TaCu3Al (Cmcm)

TaCu3Al was built from TiCu3Al (Cmcm) by replacing Ti by Ta.

Method
Structure relaxed by r2SCAN in our DFT code. Relaxed separately: the hybrid HSE06 (our DFT code), PBEsol (our DFT code) and the machine-learned potential MACE-MPA-0.

Computing times, on virtual CPUs of a shared AMD EPYC server
Method | k-points | One run
r2SCAN (our DFT code) | 8×8×7 | 85 s on 1 CPU
PBEsol (our DFT code) | 8×8×7 | 52 s on 1 CPU
LAK (VASP) | 8×8×7 | not given
HSE06 (our DFT code) | 8×8×7 | 42 s on 12 CPUs
MACE-MPA-0 | n/a | under 1 s on 1 CPU
One run is the wall time to compute the 10-atom cell from scratch, at fixed geometry with those k-points, plus any analysis of its bands, orbitals and charges, which differs between methods.

HSE06 tends to make a metal's bands too wide and its moments too large, so a GGA is often nearer to measurement. The density of states is a broadened average over interpolated bands, and can be 20% or more from the value at the Fermi level itself.

Structure
The crystal is orthorhombic (Cmcm). Its primitive cell in POSCAR format:
TaCu3Al
1.0
2.106 -7.5272 0
2.106 7.5272 0
0 0 4.2115
Al Ta Cu
2 2 6
Direct
0.6448 0.3552 0.75
0.3552 0.6448 0.25
0.8529 0.1471 0.75
0.1471 0.8529 0.25
0.456 0.544 0.75
0.544 0.456 0.25
0.2493 0.7507 0.75
0.7507 0.2493 0.25
0.0437 0.9563 0.75
0.9563 0.0437 0.25

Stability
At 0 K, PBEsol finds no imaginary vibration at the zone centre.

Properties
Property | Method and value
Formation energy (eV/atom) | r2SCAN gives −0.050, HSE06 gives −0.015, PBEsol gives −0.047, MACE-MPA-0 gives −0.036
Volume per atom (Å³) | r2SCAN gives 13.35, HSE06 gives 13.56, PBEsol gives 13.23, MACE-MPA-0 gives 13.87
Bulk modulus (GPa) | r2SCAN gives 174, PBEsol gives 175, MACE-MPA-0 gives 148
Density of states at E_F (states/eV per atom) | r2SCAN gives 0.35, HSE06 gives 0.27, PBEsol gives 0.37
Shear modulus (GPa) | r2SCAN gives 60, PBEsol gives 58, MACE-MPA-0 gives 46
Debye temperature from elasticity (K) | r2SCAN gives 347, PBEsol gives 340, MACE-MPA-0 gives 308

It has no band gap in r2SCAN. It has none in HSE06 either.